Li2LaBiS4 (C2/m)

This crystal was derived from Li2LuBiS4 (C2/m; itself made from RbBiS2 by substitution) by replacing Lu by Y, then replacing Y by La.

Structure relaxed by PBEsol in the program VASP. Also run on that structure: G0W0@PBEsol (VASP). Relaxed separately: the machine-learned potential PET-MAD-S 1.6+D3(BJ).

Computing times, on virtual CPUs of a shared server
Method | k-points | One run
PBEsol (VASP) | 6×4×6 | not given
mBJ (VASP) | 6×4×6 | not given
PBE0@PBE (GPAW) | 4×2×4 | 3.9 min on 2 CPUs
G0W0@PBEsol (VASP) | 3×2×3 | not given
PET-MAD-S 1.6+D3(BJ) | n/a | under 1 s on 1 CPU
One run is the wall time to compute the 8-atom cell from scratch, at fixed geometry with those k-points, plus any analysis of its bands, orbitals and charges, which differs between methods.

The G0W0@PBEsol k-mesh misses a band edge, which was reached by a step of 0.15 eV along the PBEsol bands. Spin-orbit coupling is left out of the properties listed below, though the crystal holds Bi. The formation energy's elemental references include the S8 molecule.

Method | Band gap (eV) | Formation energy (eV/atom) | Volume per atom (Å³) | Bulk modulus (GPa)
PBEsol | 1.80 | −1.321 | 21.49 | n/a
G0W0@PBEsol | 2.81 | n/a | n/a | n/a
PET-MAD-S 1.6+D3(BJ) | n/a | −1.572 | 21.73 | 46

In PBEsol the gap is indirect; the valence edge is mainly S p. Local-orbital vdW-DF in the program SIESTA disagrees on the volume per atom, giving 23.73 Å³.

At 0 K, PET-MAD-S 1.6+D3(BJ) finds no imaginary vibration in a supercell of 64 atoms.

The crystal is monoclinic (C2/m). Its primitive cell in extended XYZ format, in Å:
8
Lattice="0 4.0109 0 -1.0567 0 6.9054 6.2362 -2.0054 -0.189" pbc="T T T"
Li 2.752 2.005 1.546
Li 2.428 0 5.17
S 1.255 0 2.502
S 4.469 0 0.688
S 0.711 2.005 6.028
S 3.925 2.005 4.215
La -0.528 2.005 3.453
Bi 0 0 0